Orthorhombic In6AsSb5 from first principles

The starting structure is that of InSb (Cmcm), with 1/6 of the Sb replaced by As in one ordered arrangement.

The geometry is from PBEsol (our DFT code, 420 eV cutoff) under symmetry constraints. Single-point runs followed with the hybrid HSE06 (our DFT code) and r2SCAN (VASP). Values from the machine-learned potential MACE-MPA-0 follow a separate relaxation.

Computing times, on virtual CPUs of a shared Intel Xeon server
Method | k-points | One run
PBEsol (our DFT code) | 2×7×7 | 2.5 min on 1 CPU
r2SCAN (VASP) | 2×7×7 | not given
HSE06 (our DFT code) | 2×7×7 | 2.7 min on 8 CPUs
MACE-MPA-0 | n/a | under 1 s on 1 CPU
One run is the wall time to compute the 12-atom cell from scratch, at fixed geometry with those k-points, plus any analysis of its bands, orbitals and charges, which differs between methods.

HSE06 tends to make a metal's bands too wide and its moments too large, so a GGA is often nearer to measurement. The density of states is a broadened average over interpolated bands, and can be 20% or more from the value at the Fermi level itself.

data_In6AsSb5
_symmetry_space_group_name_H-M 'Amm2'
_symmetry_Int_Tables_number 38
_cell_length_a 17.168
_cell_length_b 5.957
_cell_length_c 6.185
_cell_angle_alpha 90
_cell_angle_beta 90
_cell_angle_gamma 90
loop_
_atom_site_label
_atom_site_fract_x
_atom_site_fract_y
_atom_site_fract_z
As1 0 0 0.4597
In1 0.5 0 0.0624
In2 0 0 0.9442
In3 0.3345 0 0.396
In4 0.1553 0 0.5962
Sb1 0.5 0 0.5607
Sb2 0.3241 0 0.8906
Sb3 0.1716 0 0.1037

Formation energy (eV/atom): PBEsol gives −0.016, MACE-MPA-0 gives −0.014
Volume per atom (Å³): PBEsol gives 26.36, MACE-MPA-0 gives 28.88
Bulk modulus (GPa): PBEsol gives 49, MACE-MPA-0 gives 35
Density of states within 0.4 eV of E_F (states/eV per atom): PBEsol gives 0.36, HSE06 gives 0.29, r2SCAN gives 0.31
Shear modulus (GPa): PBEsol gives 20, MACE-MPA-0 gives 14
Debye temperature from elasticity (K): PBEsol gives 187, MACE-MPA-0 gives 161

It has no band gap in PBEsol. It has none in HSE06 either.

At 0 K, PBEsol finds no imaginary vibration at the zone centre, though MACE-MPA-0 finds it unstable, with imaginary vibration in a supercell of 48 atoms (down to 44i cm⁻¹).